Crystal record: ReNiGe (F-43m)

ReNiGe was modelled from ReNiSb (F-43m; itself made from CuMnSb by substitution) by replacing Sb by Ge.

How was it computed?
PBEsol: plane-wave DFT (VASP), gave the structure
MACE-MPA-0: machine-learned potential, relaxed for itself
rSCAN: meta-GGA DFT (GPAW), relaxed for itself

Computing times, on virtual CPUs of a shared server
Method | k-points | One run
PBEsol (VASP) | 10×10×10 | not given
rSCAN (GPAW) | 10×10×10 | 2.3 min on 4 CPUs
MACE-MPA-0 | n/a | under 1 s on 1 CPU
One run is the wall time to compute the 3-atom cell from scratch, at fixed geometry with those k-points, plus any analysis of its bands, orbitals and charges, which differs between methods.

The density of states is a broadened average over interpolated bands, and can be 20% or more from the value at the Fermi level itself. Bulk ReNiGe was computed with parallel spins. At its relaxed geometry under PBEsol, the lower of two antiparallel starts ends within 15 meV per magnetic atom, so the true order is left open.

What does the calculation predict?
Property | PBEsol | MACE-MPA-0 | rSCAN
Formation energy (eV/atom) | 0.479 | 0.446 | n/a
Spin moment per atom (μB) | 0.32 | n/a | 0.92
Volume per atom (Å³) | 14.54 | 14.99 | n/a
Bulk modulus (GPa) | n/a | 195 | n/a
Density of states at E_F (states/eV per atom) | 1.59 | n/a | 0.54
Highest phonon at Γ (cm⁻¹) | 241 | 194 | n/a

It has no band gap in PBEsol, and the states at the Fermi level are mainly Re d and Ni d.

What is known of its stability?
At 0 K, PBEsol finds no imaginary vibration at the zone centre. In PBEsol it is unstable against its elements.

Where are the atoms?
The crystal is cubic (F-43m). Its primitive cell in JSON:
{"lattice_angstrom": [[0.0, 2.7941, 2.7941], [2.7941, 0.0, 2.7941], [2.7941, 2.7941, 0.0]], "species": ["Ni", "Ge", "Re"], "fractional": [[0.75, 0.75, 0.75], [0.0, 0.0, 0.0], [0.5, 0.5, 0.5]]}